Relaxed structures: MgSnZn2O4

One point defect at a time was put into MgSnZn2O4: Zn vacancy (site 1 of 2); Zn vacancy (site 2 of 2); Zn-on-Sn antisite. The perfect cell has 32 atoms. Its lattice was held, and the atoms relaxed.

MgSnZn2O4 (Cm), relaxed in r2SCAN:
{"group": "Cm", "cell": {"a": 12.21, "b": 3.341, "c": 5.583, "beta": 113.43}, "sites": [["Mg", "2a", 0.2101, 0.5, 0.0456], ["O", "2a", 0.0214, 0.5, 0.8529], ["O", "2a", 0.1626, 0.5, 0.365], ["O", "2a", 0.2024, 0, 0.8525], ["O", "2a", 0.4203, 0.5, 0.2645], ["Sn", "2a", 0.2687, 0, 0.5717], ["Zn", "2a", 0.0061, 0, 0.6558], ["Zn", "2a", 0.4805, 0, 0.164]]}

MgSnZn2O4 (Cm), relaxed in r2SCAN+D3(BJ):
{"group": "Cm", "cell": {"a": 12.05, "b": 3.336, "c": 5.562, "beta": 113.42}, "sites": [["Mg", "2a", 0.2127, 0.5, 0.0488], ["O", "2a", 0.0213, 0.5, 0.8528], ["O", "2a", 0.1614, 0.5, 0.3661], ["O", "2a", 0.2037, 0, 0.8534], ["O", "2a", 0.4179, 0.5, 0.2628], ["Sn", "2a", 0.2696, 0, 0.5699], ["Zn", "2a", 0.0068, 0, 0.6557], ["Zn", "2a", 0.4787, 0, 0.1624]]}

A neutral Zn vacancy (site 1 of 2) in MgSnZn2O4 (Cm), 32-atom cell, relaxed in r2SCAN:
31
Lattice="-2.8562 3.3406 4.7973 2.8562 3.3406 -4.7973 -9.9997 -3.3406 -5.1049" pbc="T T T"
O -7.346 0 -8.046
O -4.543 1.652 -7.352
Mg -5.621 0 -6.907
Zn -2.782 1.666 -6.382
O -6.044 0 -4.956
Sn -7.207 -1.718 -4.654
Sn -7.207 1.718 -4.654
O -5.743 3.341 -4.749
Zn -10.315 -1.63 -4.388
Zn -10.315 1.63 -4.388
Zn -3.927 3.341 -3.66
O -10.07 0 -3.169
O -1.02 3.341 -2.974
O -7.399 1.689 -2.555
O -3.726 2.01 -2.197
O -3.726 4.672 -2.197
Mg -1.628 1.634 -2.108
Mg -1.628 5.048 -2.108
Mg -8.318 0 -1.996
Zn 0.853 3.341 -1.989
Zn -5.638 1.674 -1.585
O 0.305 1.651 -1.173
O 0.305 5.03 -1.173
O -5.84 0 -0.572
O -5.554 3.341 -0.55
Sn -3.544 3.341 -0.354
Sn -3.455 0 -0.185
O -2.156 1.85 -0.049
O -2.156 4.831 -0.049
O -3.84 3.341 1.723
Zn -1.976 3.341 2.728

A neutral Zn vacancy (site 1 of 2) in MgSnZn2O4 (Cm), 32-atom cell, relaxed in PBEsol:
31
Lattice="-2.882 3.3518 4.7976 2.882 3.3518 -4.7976 -9.8584 -3.3518 -4.9673" pbc="T T T"
O -7.208 0 -7.907
O -4.439 1.652 -7.271
Mg -5.481 0 -6.788
Zn -2.687 1.668 -6.339
O -5.954 0 -4.854
O -5.645 3.352 -4.664
Sn -7.129 -1.726 -4.586
Sn -7.129 1.726 -4.586
Zn -10.172 -1.634 -4.212
Zn -10.172 1.634 -4.212
Zn -3.876 3.352 -3.616
O -9.955 0 -3.016
O -0.975 3.352 -2.944
O -7.321 1.7 -2.473
O -3.674 2.011 -2.166
O -3.674 4.693 -2.166
Mg -1.589 1.641 -2.085
Mg -1.589 5.063 -2.085
Zn 0.876 3.352 -1.972
Mg -8.188 0 -1.882
Zn -5.569 1.684 -1.541
O 0.34 1.663 -1.131
O 0.34 5.04 -1.131
O -5.802 0 -0.533
O -5.511 3.352 -0.499
Sn -3.495 3.352 -0.316
Sn -3.447 0 -0.171
O -2.13 1.836 -0.027
O -2.13 4.868 -0.027
O -3.8 3.352 1.767
Zn -1.969 3.352 2.776

A neutral Zn vacancy (site 1 of 2) in MgSnZn2O4 (Cm), 32-atom cell, relaxed in r2SCAN+D3(BJ):
31
Lattice="-2.8552 3.3355 4.7732 2.8552 3.3355 -4.7732 -9.8856 -3.3355 -5.0134" pbc="T T T"
O -7.237 0 -7.928
O -4.476 1.646 -7.29
Mg -5.516 0 -6.803
Zn -2.717 1.666 -6.349
O -5.929 0 -4.853
O -5.674 3.336 -4.672
Sn -7.12 -1.707 -4.606
Sn -7.12 1.707 -4.606
Zn -10.19 -1.627 -4.278
Zn -10.19 1.627 -4.278
Zn -3.869 3.336 -3.628
O -9.957 0 -3.074
O -1.013 3.336 -2.948
O -7.331 1.69 -2.516
O -3.679 2.006 -2.174
O -3.679 4.665 -2.174
Mg -1.612 1.629 -2.079
Mg -1.612 5.042 -2.079
Zn 0.856 3.336 -1.968
Mg -8.208 0 -1.926
Zn -5.573 1.669 -1.575
O 0.301 1.649 -1.155
O 0.301 5.022 -1.155
O -5.814 0 -0.575
O -5.521 3.336 -0.537
Sn -3.516 3.336 -0.327
Sn -3.426 0 -0.172
O -2.142 1.844 -0.014
O -2.142 4.827 -0.014
O -3.827 3.336 1.735
Zn -1.968 3.336 2.726

A neutral Zn vacancy (site 2 of 2) in MgSnZn2O4 (Cm), 32-atom cell, relaxed in r2SCAN:
31
Lattice="-2.8562 3.3406 4.7973 2.8562 3.3406 -4.7973 -9.9997 -3.3406 -5.1049" pbc="T T T"
O -7.637 -0.037 -7.833
Mg -4.639 0.077 -6.616
Zn -2.33 1.688 -6.61
O -5.683 0.166 -4.884
Sn -7.049 1.866 -4.912
Sn -7.022 -1.535 -4.788
Sn -0.932 3.44 -4.624
Zn -10.414 1.643 -3.983
Zn -3.989 0.274 -3.743
Zn -3.914 3.369 -3.733
O -10.811 -0.136 -3.421
O -7.414 1.808 -2.891
O -7.054 -1.521 -2.693
O -3.539 1.812 -2.749
O -1.167 3.446 -2.67
Mg -1.673 1.613 -1.982
Mg -7.259 0.241 -1.781
Mg -1.835 5.185 -1.711
Zn 0.758 3.42 -1.628
O 0.204 1.687 -0.974
O 0.035 5.023 -0.771
O -5.603 -0.042 -0.682
O -5.827 3.529 -0.711
O -1.976 0.442 -0.391
O -3.294 4.829 -0.339
O -8.409 0.178 -0.119
Sn -3.987 2.95 -0.022
Zn -0.58 1.464 0.814
O -6.558 1.827 1.789
O -3.995 3.291 1.934
Zn -2.188 3.29 3.019

A neutral Zn vacancy (site 2 of 2) in MgSnZn2O4 (Cm), 32-atom cell, relaxed in PBEsol:
31
Lattice="-2.882 3.3518 4.7976 2.882 3.3518 -4.7976 -9.8584 -3.3518 -4.9673" pbc="T T T"
O -7.329 0.012 -7.587
Mg -4.757 0.091 -6.625
Zn -2.314 1.669 -6.594
Sn -6.988 1.89 -4.922
Sn -6.961 -1.547 -4.754
O -5.639 0.183 -4.788
Sn -0.877 3.422 -4.586
Zn -3.93 0.267 -3.715
Zn -9.962 1.649 -3.692
Zn -3.841 3.393 -3.69
O -10.538 -0.118 -3.176
O -7.624 1.789 -2.907
O -7.063 -1.527 -2.652
O -3.449 1.817 -2.736
O -1.063 3.454 -2.611
Mg -1.612 1.605 -1.939
Mg -7.266 0.247 -1.758
Zn 0.826 3.428 -1.615
Mg -1.763 5.181 -1.627
O 0.265 1.695 -0.919
O -5.57 -0.04 -0.672
O -5.85 3.505 -0.723
O 0.136 5.042 -0.692
O -1.928 0.483 -0.3
O -3.255 4.83 -0.279
O -8.348 0.187 -0.048
Sn -3.998 2.945 0.003
Zn -0.534 1.499 0.881
O -6.537 1.837 1.862
O -3.94 3.27 1.993
Zn -2.145 3.31 3.034

A neutral Zn vacancy (site 2 of 2) in MgSnZn2O4 (Cm), 32-atom cell, relaxed in r2SCAN+D3(BJ):
31
Lattice="-2.8552 3.3355 4.7732 2.8552 3.3355 -4.7732 -9.8856 -3.3355 -5.0134" pbc="T T T"
O -7.445 -0.017 -7.677
Mg -4.654 0.081 -6.579
Zn -2.308 1.674 -6.57
Sn -6.981 1.874 -4.882
O -5.634 0.172 -4.812
Sn -6.963 -1.533 -4.747
Sn -0.896 3.433 -4.589
Zn -10.219 1.65 -3.85
Zn -3.94 0.27 -3.702
Zn -3.858 3.362 -3.686
O -10.647 -0.126 -3.307
O -7.417 1.801 -2.872
O -7.027 -1.516 -2.656
O -3.493 1.804 -2.701
O -1.128 3.438 -2.635
Mg -1.633 1.605 -1.947
Mg -7.221 0.246 -1.755
Mg -1.804 5.167 -1.674
Zn 0.786 3.42 -1.615
O 0.229 1.689 -0.959
O -5.563 -0.046 -0.668
O -5.803 3.507 -0.706
O 0.063 5.015 -0.741
O -1.929 0.439 -0.345
O -3.261 4.815 -0.306
O -8.342 0.185 -0.079
Sn -3.962 2.938 -0.013
Zn -0.544 1.474 0.837
O -6.509 1.823 1.813
O -3.962 3.275 1.946
Zn -2.162 3.284 3.014

A neutral Zn-on-Sn antisite in MgSnZn2O4 (Cm), 32-atom cell, relaxed in r2SCAN:
32
Lattice="-2.8562 3.3406 4.7973 2.8562 3.3406 -4.7973 -9.9997 -3.3406 -5.1049" pbc="T T T"
O -7.324 0.028 -7.855
Mg -5.297 0.019 -6.865
Zn -8.979 0.009 -6.74
Zn -2.714 1.67 -6.659
O -8.869 1.67 -5.648
Sn -7.146 -1.67 -4.896
O -5.923 0.06 -4.936
O -5.923 3.28 -4.936
Zn -7.088 1.67 -4.692
Sn -0.643 3.305 -4.672
Zn -10.33 -1.67 -4.133
Zn -10.174 1.67 -4.108
Zn -4.088 0.054 -4.036
Zn -4.088 3.287 -4.036
O -10.18 -0.028 -3.058
O -7.437 -1.67 -2.886
O -3.872 1.67 -2.897
O -7.561 1.67 -2.829
O -0.927 3.426 -2.626
Mg -8.153 -0.019 -2.067
Mg -2 5.011 -2.08
Zn -11.835 -0.009 -1.943
Zn -5.66 1.67 -1.92
Mg -1.539 1.67 -1.843
O -6.163 -0.006 -1.038
O -6.163 3.346 -1.038
O 0.274 1.67 -0.915
O -1.987 5.011 0.002
O -2.226 1.67 0.087
Sn -3.5 3.376 0.126
O -6.716 1.67 1.831
O -3.783 3.255 2.171

A neutral Zn-on-Sn antisite in MgSnZn2O4 (Cm), 32-atom cell, relaxed in PBEsol:
32
Lattice="-2.882 3.3518 4.7976 2.882 3.3518 -4.7976 -9.8584 -3.3518 -4.9673" pbc="T T T"
O -7.174 0.025 -7.722
Mg -5.208 0.02 -6.776
Zn -8.852 0.011 -6.629
Zn -2.619 1.676 -6.569
O -8.746 1.676 -5.532
Sn -7.039 -1.676 -4.809
O -5.813 0.078 -4.838
O -5.813 3.274 -4.838
Sn -0.612 3.309 -4.69
Zn -6.977 1.676 -4.585
Zn -10.215 -1.676 -3.998
Zn -10.051 1.676 -3.984
Zn -4.007 0.058 -3.931
Zn -4.007 3.294 -3.931
O -10.056 -0.025 -2.924
O -7.336 -1.676 -2.781
O -3.756 1.676 -2.784
O -7.438 1.676 -2.711
O -0.892 3.428 -2.626
Mg -1.929 5.028 -2.059
Mg -8.09 -0.02 -1.978
Mg -1.572 1.676 -1.863
Zn -11.734 -0.011 -1.831
Zn -5.574 1.676 -1.81
O -6.05 -0.006 -0.91
O 0.304 1.676 -0.9
O -6.05 3.357 -0.91
O -1.956 5.028 -0.005
O -2.214 1.676 0.088
Sn -3.494 3.394 0.108
O -6.693 1.676 1.908
O -3.774 3.276 2.171

A neutral Zn-on-Sn antisite in MgSnZn2O4 (Cm), 32-atom cell, relaxed in r2SCAN+D3(BJ):
32
Lattice="-2.8552 3.3355 4.7732 2.8552 3.3355 -4.7732 -9.8856 -3.3355 -5.0134" pbc="T T T"
O -7.21 0.031 -7.74
Mg -5.228 0.021 -6.786
Zn -8.883 0.003 -6.651
Zn -2.652 1.668 -6.595
O -8.773 1.668 -5.57
O -5.837 0.066 -4.853
O -5.837 3.27 -4.853
Sn -7.057 -1.668 -4.836
Zn -7.002 1.668 -4.629
Sn -0.622 3.293 -4.65
Zn -10.221 -1.668 -4.045
Zn -4.012 0.055 -3.97
Zn -10.048 1.668 -4.011
Zn -4.012 3.281 -3.97
O -10.065 -0.031 -2.967
O -7.364 -1.668 -2.831
O -7.483 1.668 -2.768
O -3.76 1.668 -2.824
O -0.92 3.418 -2.613
Mg -8.083 -0.021 -2.012
Mg -1.957 5.003 -2.044
Zn -11.738 -0.003 -1.878
Zn -5.59 1.668 -1.875
Mg -1.586 1.668 -1.851
O -6.092 -0.004 -0.994
O -6.092 3.34 -0.994
O 0.255 1.668 -0.913
O -1.956 5.003 0.023
O -2.221 1.668 0.105
Sn -3.477 3.378 0.123
O -6.661 1.668 1.852
O -3.775 3.253 2.161
